Relaxed structures: Pb3Sn2SeTe4

In Pb3Sn2SeTe4, every Pb atom was replaced by Ge or Cd. Each began in the structure of Pb3Sn2SeTe4, and the atoms and the lattice relaxed within its symmetry.

Pb3Sn2SeTe4 (I4mm), relaxed in r2SCAN:
{"group": "I4mm", "cell": {"a": 4.533, "c": 32.171}, "sites": [["Pb", "2a", 0, 0, 0.0004], ["Pb", "2a", 0, 0, 0.4], ["Pb", "2a", 0, 0, 0.7964], ["Se", "2a", 0, 0, 0.505], ["Sn", "2a", 0, 0, 0.1976], ["Sn", "2a", 0, 0, 0.5937], ["Te", "2a", 0, 0, 0.1025], ["Te", "2a", 0, 0, 0.3022], ["Te", "2a", 0, 0, 0.6991], ["Te", "2a", 0, 0, 0.903]]}

Pb3Sn2SeTe4 (I4mm), relaxed in r2SCAN+SOC:
{"group": "I4mm", "cell": {"a": 4.528, "c": 32.356}, "sites": [["Pb", "2a", 0, 0, 0.3981], ["Pb", "2a", 0, 0, 0.7953], ["Pb", "2a", 0, 0, 0.9997], ["Se", "2a", 0, 0, 0.5068], ["Sn", "2a", 0, 0, 0.1964], ["Sn", "2a", 0, 0, 0.5928], ["Te", "2a", 0, 0, 0.1035], ["Te", "2a", 0, 0, 0.3027], ["Te", "2a", 0, 0, 0.7], ["Te", "2a", 0, 0, 0.9047]]}

Pb3Sn2SeTe4 (I4mm), relaxed in PBE0-1/3+SOC:
{"group": "I4mm", "cell": {"a": 4.513, "c": 32.326}, "sites": [["Pb", "2a", 0, 0, 0.3972], ["Pb", "2a", 0, 0, 0.7946], ["Pb", "2a", 0, 0, 0.9992], ["Se", "2a", 0, 0, 0.5074], ["Sn", "2a", 0, 0, 0.1956], ["Sn", "2a", 0, 0, 0.5925], ["Te", "2a", 0, 0, 0.104], ["Te", "2a", 0, 0, 0.3034], ["Te", "2a", 0, 0, 0.7006], ["Te", "2a", 0, 0, 0.9055]]}

Ge3Sn2SeTe4 (I4mm), unstable to distortion according to a learned potential, relaxed in PBEsol:
{"group": "I4mm", "cell": {"a": 4.266, "c": 30.103}, "sites": [["Ge", "2a", 0, 0, 0.4006], ["Ge", "2a", 0, 0, 0.7999], ["Ge", "2a", 0, 0, 0.9957], ["Se", "2a", 0, 0, 0.498], ["Sn", "2a", 0, 0, 0.2], ["Sn", "2a", 0, 0, 0.5905], ["Te", "2a", 0, 0, 0.0997], ["Te", "2a", 0, 0, 0.3065], ["Te", "2a", 0, 0, 0.706], ["Te", "2a", 0, 0, 0.9031]]}

Ge3Sn2SeTe4 (I4mm), unstable to distortion according to a learned potential, relaxed in r2SCAN+SOC:
{"group": "I4mm", "cell": {"a": 4.325, "c": 30.918}, "sites": [["Ge", "2a", 0, 0, 0.3972], ["Ge", "2a", 0, 0, 0.7981], ["Ge", "2a", 0, 0, 0.9937], ["Se", "2a", 0, 0, 0.5001], ["Sn", "2a", 0, 0, 0.1982], ["Sn", "2a", 0, 0, 0.5886], ["Te", "2a", 0, 0, 0.1025], ["Te", "2a", 0, 0, 0.3075], ["Te", "2a", 0, 0, 0.7089], ["Te", "2a", 0, 0, 0.9053]]}

Ge3Sn2SeTe4 (I4mm), unstable to distortion according to a learned potential, relaxed in PBE0-1/3+SOC:
{"group": "I4mm", "cell": {"a": 4.313, "c": 30.766}, "sites": [["Ge", "2a", 0, 0, 0.397], ["Ge", "2a", 0, 0, 0.7977], ["Ge", "2a", 0, 0, 0.9937], ["Se", "2a", 0, 0, 0.5005], ["Sn", "2a", 0, 0, 0.1978], ["Sn", "2a", 0, 0, 0.5889], ["Te", "2a", 0, 0, 0.1026], ["Te", "2a", 0, 0, 0.3076], ["Te", "2a", 0, 0, 0.7088], ["Te", "2a", 0, 0, 0.9054]]}

Ge3Sn2SeTe4 (I4mm), unstable to distortion according to a learned potential, relaxed in HSE06:
{"group": "I4mm", "cell": {"a": 4.315, "c": 30.721}, "sites": [["Ge", "2a", 0, 0, 0.3979], ["Ge", "2a", 0, 0, 0.7984], ["Ge", "2a", 0, 0, 0.9941], ["Se", "2a", 0, 0, 0.4997], ["Sn", "2a", 0, 0, 0.1984], ["Sn", "2a", 0, 0, 0.5891], ["Te", "2a", 0, 0, 0.102], ["Te", "2a", 0, 0, 0.3073], ["Te", "2a", 0, 0, 0.7083], ["Te", "2a", 0, 0, 0.9049]]}

Cd3Sn2SeTe4 (I4mm), unstable to distortion according to a learned potential, relaxed in r2SCAN:
{"group": "I4mm", "cell": {"a": 4.363, "c": 30.266}, "sites": [["Cd", "2a", 0, 0, 0.4053], ["Cd", "2a", 0, 0, 0.8015], ["Cd", "2a", 0, 0, 0.998], ["Se", "2a", 0, 0, 0.4981], ["Sn", "2a", 0, 0, 0.2024], ["Sn", "2a", 0, 0, 0.5912], ["Te", "2a", 0, 0, 0.0951], ["Te", "2a", 0, 0, 0.3046], ["Te", "2a", 0, 0, 0.7006], ["Te", "2a", 0, 0, 0.9032]]}

Cd3Sn2SeTe4 (I4mm), unstable to distortion according to a learned potential, relaxed in PBEsol:
{"group": "I4mm", "cell": {"a": 4.306, "c": 29.881}, "sites": [["Cd", "2a", 0, 0, 0.405], ["Cd", "2a", 0, 0, 0.8015], ["Cd", "2a", 0, 0, 0.9981], ["Se", "2a", 0, 0, 0.4979], ["Sn", "2a", 0, 0, 0.2021], ["Sn", "2a", 0, 0, 0.5923], ["Te", "2a", 0, 0, 0.096], ["Te", "2a", 0, 0, 0.3046], ["Te", "2a", 0, 0, 0.6999], ["Te", "2a", 0, 0, 0.9026]]}

Cd3Sn2SeTe4 (I4mm), unstable to distortion according to a learned potential, relaxed in r2SCAN+SOC:
{"group": "I4mm", "cell": {"a": 4.363, "c": 30.276}, "sites": [["Cd", "2a", 0, 0, 0.4053], ["Cd", "2a", 0, 0, 0.8015], ["Cd", "2a", 0, 0, 0.998], ["Se", "2a", 0, 0, 0.4981], ["Sn", "2a", 0, 0, 0.2024], ["Sn", "2a", 0, 0, 0.5912], ["Te", "2a", 0, 0, 0.0951], ["Te", "2a", 0, 0, 0.3045], ["Te", "2a", 0, 0, 0.7006], ["Te", "2a", 0, 0, 0.9032]]}

Cd3Sn2SeTe4 (I4mm), unstable to distortion according to a learned potential, relaxed in HSE06:
{"group": "I4mm", "cell": {"a": 4.358, "c": 30.221}, "sites": [["Cd", "2a", 0, 0, 0.4052], ["Cd", "2a", 0, 0, 0.8011], ["Cd", "2a", 0, 0, 0.9981], ["Se", "2a", 0, 0, 0.4981], ["Sn", "2a", 0, 0, 0.2025], ["Sn", "2a", 0, 0, 0.5912], ["Te", "2a", 0, 0, 0.0954], ["Te", "2a", 0, 0, 0.3048], ["Te", "2a", 0, 0, 0.7005], ["Te", "2a", 0, 0, 0.9031]]}

Cd3Sn2SeTe4 (I4mm), held on the lattice of Pb3Sn2SeTe4, relaxed in r2SCAN (doubtful: a control may not isolate what it is meant to, or may not be quite as described):
{"group": "I4mm", "cell": {"a": 4.532, "c": 32.288}, "sites": [["Cd", "2a", 0, 0, 0.4046], ["Cd", "2a", 0, 0, 0.8078], ["Cd", "2a", 0, 0, 0.9915], ["Se", "2a", 0, 0, 0.4904], ["Sn", "2a", 0, 0, 0.2194], ["Sn", "2a", 0, 0, 0.5741], ["Te", "2a", 0, 0, 0.0796], ["Te", "2a", 0, 0, 0.3117], ["Te", "2a", 0, 0, 0.7177], ["Te", "2a", 0, 0, 0.9029]]}

Cd3Sn2SeTe4 (I4mm), held on the lattice of Pb3Sn2SeTe4, relaxed in PBEsol (doubtful: a control may not isolate what it is meant to, or may not be quite as described):
{"group": "I4mm", "cell": {"a": 4.469, "c": 31.574}, "sites": [["Cd", "2a", 0, 0, 0.4048], ["Cd", "2a", 0, 0, 0.8043], ["Cd", "2a", 0, 0, 0.9949], ["Se", "2a", 0, 0, 0.4944], ["Sn", "2a", 0, 0, 0.2123], ["Sn", "2a", 0, 0, 0.5811], ["Te", "2a", 0, 0, 0.0869], ["Te", "2a", 0, 0, 0.308], ["Te", "2a", 0, 0, 0.7099], ["Te", "2a", 0, 0, 0.9034]]}

Cd3Sn2SeTe4 (I4mm), held on the lattice of Pb3Sn2SeTe4, relaxed in r2SCAN+SOC (doubtful: a control may not isolate what it is meant to, or may not be quite as described):
{"group": "I4mm", "cell": {"a": 4.528, "c": 32.369}, "sites": [["Cd", "2a", 0, 0, 0.4046], ["Cd", "2a", 0, 0, 0.8082], ["Cd", "2a", 0, 0, 0.9913], ["Se", "2a", 0, 0, 0.4903], ["Sn", "2a", 0, 0, 0.2198], ["Sn", "2a", 0, 0, 0.5738], ["Te", "2a", 0, 0, 0.0792], ["Te", "2a", 0, 0, 0.3118], ["Te", "2a", 0, 0, 0.7181], ["Te", "2a", 0, 0, 0.9029]]}

Cd3Sn2SeTe4 (I4mm), held on the lattice of Pb3Sn2SeTe4, relaxed in HSE06 (doubtful: a control may not isolate what it is meant to, or may not be quite as described):
{"group": "I4mm", "cell": {"a": 4.523, "c": 32.203}, "sites": [["Cd", "2a", 0, 0, 0.4047], ["Cd", "2a", 0, 0, 0.8077], ["Cd", "2a", 0, 0, 0.9915], ["Se", "2a", 0, 0, 0.49], ["Sn", "2a", 0, 0, 0.2198], ["Sn", "2a", 0, 0, 0.574], ["Te", "2a", 0, 0, 0.0793], ["Te", "2a", 0, 0, 0.3121], ["Te", "2a", 0, 0, 0.7181], ["Te", "2a", 0, 0, 0.9028]]}
